Computed properties of Ti6V2CN3 (Cm)

The starting structure is that of Ti2N (I4_1/amd), with 1/4 of the N replaced by C and 1/4 of the Ti replaced by V in one ordered arrangement.

Method
The geometry is from r2SCAN (our DFT code, 500 eV cutoff) under symmetry constraints. Values from PBEsol (our DFT code) and the machine-learned potential MACE-MPA-0 follow a separate relaxation.

Computing times, on virtual CPUs of a shared AMD EPYC server
Method | k-points | One run
r2SCAN (our DFT code) | 8×8×4 | 2 min on 1 CPU
r2SCAN (VASP) | 8×8×4 | not given
PBEsol (our DFT code) | 8×8×4 | 85 s on 1 CPU
r2SCAN (our DFT code, second run) | 8×8×4 | 91 s on 1 CPU
HSE06 (our DFT code) | 8×8×4 | 2 min on 8 CPUs
MACE-MPA-0 | n/a | under 1 s on 1 CPU
PBEsol+DMFT (w2dynamics) | 10×10×10 | not given
One run is the wall time to compute the 12-atom cell from scratch, at fixed geometry with those k-points, plus any analysis of its bands, orbitals and charges, which differs between methods. DMFT's k-points and times are for primitive cells, which can have fewer atoms, and one run covers its bands and all the iterations of its loop.

The formation energy's elemental references include diamond-cubic C. The density of states is a broadened average over interpolated bands, and can be 20% or more from the value at the Fermi level itself. The k-mesh alone can make changes of about 3% in the density of states, so its trend here is hardly resolved.

Structure
The crystal is monoclinic (Cm). Its primitive cell in POSCAR format:
Ti6V2CN3
1.0
-4.839 -2.0219 0.0485
-4.839 2.0219 0.0485
3.5429 0 -7.5842
C N Ti V
1 3 6 2
Direct
0.2497 0.2497 0.3741
0.2486 0.2486 0.8747
0.0002 0.0002 0.9997
0.0016 0.0016 0.5019
0.0159 0.0159 0.7602
0.2348 0.2348 0.6199
0.0141 0.0141 0.2552
0.7669 0.7669 0.3826
0.4869 0.4869 0.495
0.2324 0.2324 0.1134
0.7748 0.7748 0.8862
0.474 0.474 0.9871

Stability
At 0 K, PBEsol finds no imaginary vibration at the zone centre, though the hybrid HSE06 in our DFT code finds it unstable against strain.

Properties
Property | Method and value
Formation energy (eV/atom) | r2SCAN gives −1.145, PBEsol gives −1.136, MACE-MPA-0 gives −1.036
Bulk modulus (GPa) | PBEsol gives 194, MACE-MPA-0 gives 179
Density of states within 0.4 eV of E_F (states/eV per atom) | r2SCAN gives 0.62, PBEsol gives 0.63
Shear modulus (GPa) | PBEsol gives 100, MACE-MPA-0 gives 95

The hybrid HSE06 in our DFT code disagrees on the density of states within 0.4 eV of E_F, giving 0.44 states/eV per atom.